Ba3CaGe2O9 (P-3m1)

This crystal was derived from Ba3CaSn2O9 (P-3m1) by replacing Sn by Ge.

How was it computed?
Structure relaxed by r2SCAN in the program VASP. Relaxed separately: the machine-learned potential MACE-MPA-0.

Computing times, on virtual CPUs of a shared Intel Xeon server
Method | k-points | One run
r2SCAN (VASP) | 7×7×5 | 3.5 min on 8 CPUs
MACE-MPA-0 | n/a | under 1 s on 1 CPU
One run is the wall time to compute the 15-atom cell from scratch, at fixed geometry with those k-points, plus any analysis of its bands, orbitals and charges, which differs between methods.

A machine-learned potential finds that this structure, once disturbed, distorts and gains at least 65 meV per atom. The density of states is a broadened average over interpolated bands, and can be 20% or more from the value at the Fermi level itself.

Where are the atoms?
The crystal is trigonal (P-3m1). Its primitive cell in POSCAR format:
Ba3CaGe2O9
1.0
2.8796 0 4.9876
-5.7592 0 0
0 -7.132 0
O Ca Ge Ba
9 1 2 3
Direct
0.5 0 0
0 0.5 0
0.5 0.5 0
0.1804 0.8196 0.6932
0.8196 0.1804 0.3068
0.1804 0.3607 0.6932
0.8196 0.6393 0.3068
0.6393 0.8196 0.6932
0.3607 0.1804 0.3068
0 0 0.5
0.3333 0.6667 0.8378
0.6667 0.3333 0.1622
0 0 0
0.3333 0.6667 0.3303
0.6667 0.3333 0.6697

What does the calculation predict?
Property | Method and value
Formation energy (eV/atom) | r2SCAN gives −2.409, MACE-MPA-0 gives −2.297
Volume per atom (Å³) | r2SCAN gives 13.66, MACE-MPA-0 gives 14.20
Bulk modulus (GPa) | MACE-MPA-0 gives 96
Density of states within 0.4 eV of E_F (states/eV per atom) | r2SCAN gives 0.72

It has no band gap in r2SCAN, and the states at the Fermi level are mainly O p.

What is known of its stability?
At 0 K, MACE-MPA-0 finds it unstable, with imaginary vibration at the zone centre (down to 133i cm⁻¹).